Relaxed structures: RuRhAl2

One point defect at a time was put into RuRhAl2: Ru vacancy; Rh-on-Ru antisite; Rh vacancy. The perfect cell has 32 atoms. Its lattice was held, and the atoms relaxed.

A neutral Ru vacancy in RuRhAl2 (P4/mmm), 32-atom cell, relaxed in PBEsol (VASP):
{"group": "I4/mmm", "cell": {"a": 8.394, "c": 11.914}, "sites": [["Al", "16n", 0, 0.2504, 0.1244], ["Al", "16n", 0, 0.2511, 0.3743], ["Rh", "8f", 0.25, 0.25, 0.25], ["Rh", "8h", 0.2496, 0.2496, 0], ["Ru", "2b", 0, 0, 0.5], ["Ru", "4c", 0, 0.5, 0], ["Ru", "4d", 0, 0.5, 0.25], ["Ru", "4e", 0, 0, 0.2475]]}

A neutral Rh-on-Ru antisite in RuRhAl2 (P4/mmm), 32-atom cell, relaxed in PBEsol (VASP):
{"group": "I4/mmm", "cell": {"a": 8.394, "c": 11.914}, "sites": [["Al", "16n", 0, 0.25, 0.3749], ["Al", "16n", 0, 0.2518, 0.1258], ["Rh", "2a", 0, 0, 0], ["Rh", "8f", 0.25, 0.25, 0.25], ["Rh", "8h", 0.2489, 0.2489, 0], ["Ru", "2b", 0, 0, 0.5], ["Ru", "4c", 0, 0.5, 0], ["Ru", "4d", 0, 0.5, 0.25], ["Ru", "4e", 0, 0, 0.2485]]}

A neutral Rh vacancy in RuRhAl2 (P4/mmm), 32-atom cell, relaxed in PBEsol (VASP):
{"group": "I4/mmm", "cell": {"a": 8.394, "c": 11.914}, "sites": [["Al", "16n", 0, 0.2463, 0.376], ["Al", "16n", 0, 0.2511, 0.1255], ["Rh", "2a", 0, 0, 0], ["Rh", "4c", 0, 0.5, 0], ["Rh", "4d", 0, 0.5, 0.25], ["Rh", "4e", 0, 0, 0.2486], ["Ru", "8f", 0.25, 0.25, 0.25], ["Ru", "8h", 0.2499, 0.2499, 0.5]]}
